Computed properties of TiPtPd2Si4 (Pm)

The starting structure is that of PtSi (Pnma), with 1/2 of the Pt replaced by Pd and 1/4 of the Pt replaced by Ti in one ordered arrangement.

Method
GPAW relaxed the cell in PBE, with GPAW's PBE PAW data sets, plane waves to 550 eV, Gaussian smearing of 0.1 eV. A copy was also relaxed with the machine-learned potential PET-OMAD-S and PBEsol (VASP).

Computing times, on virtual CPUs of a shared server
Method | k-points | One run
PBE (GPAW) | 6×11×6 | 2.3 min on 6 CPUs
PBEsol (VASP) | 6×11×6 | not given
r2SCAN (VASP) | 6×11×6 | not given
PET-OMAD-S | n/a | under 1 s on 1 CPU
One run is the wall time to compute the 8-atom cell from scratch, at fixed geometry with those k-points, plus any analysis of its bands, orbitals and charges, which differs between methods.

The density of states is a broadened average over interpolated bands, and can be 20% or more from the value at the Fermi level itself. The k-mesh alone can make changes of about 3% in the density of states, so its trend here is hardly resolved.

Structure
The crystal is monoclinic (Pm). Its primitive cell in POSCAR format:
TiPtPd2Si4
1.0
0 -0.0429 5.8495
3.2015 0 0
0 6.5317 -0.0027
Si Ti Pd Pt
4 1 2 1
Direct
0.6796 0 0.0496
0.3284 0.5 0.9406
0.1721 0 0.447
0.8196 0.5 0.5663
0.4943 0.5 0.3056
0.5018 0 0.6874
0.0001 0.5 0.1989
0.0041 0 0.8046

Stability
At 0 K, local-orbital PBE in the program CP2K finds no imaginary vibration at the zone centre, though PET-OMAD-S finds it unstable, with imaginary vibration in a supercell of 16 atoms (down to 29i cm⁻¹).

Properties
Property | Method and value
Formation energy (eV/atom) | PBE gives −0.492, PET-OMAD-S gives −0.584, PBEsol gives −0.581
Volume per atom (Å³) | PBE gives 15.29, PET-OMAD-S gives 14.80, PBEsol gives 14.70
Bulk modulus (GPa) | PET-OMAD-S gives 146
Density of states at E_F (states/eV per atom) | PBE gives 0.55, PBEsol gives 0.50
Shear modulus (GPa) | PET-OMAD-S gives 43
Highest phonon at Γ (cm⁻¹) | PET-OMAD-S gives 403

It has no band gap in PBE, and the states at the Fermi level are mainly Ti d and Pd d.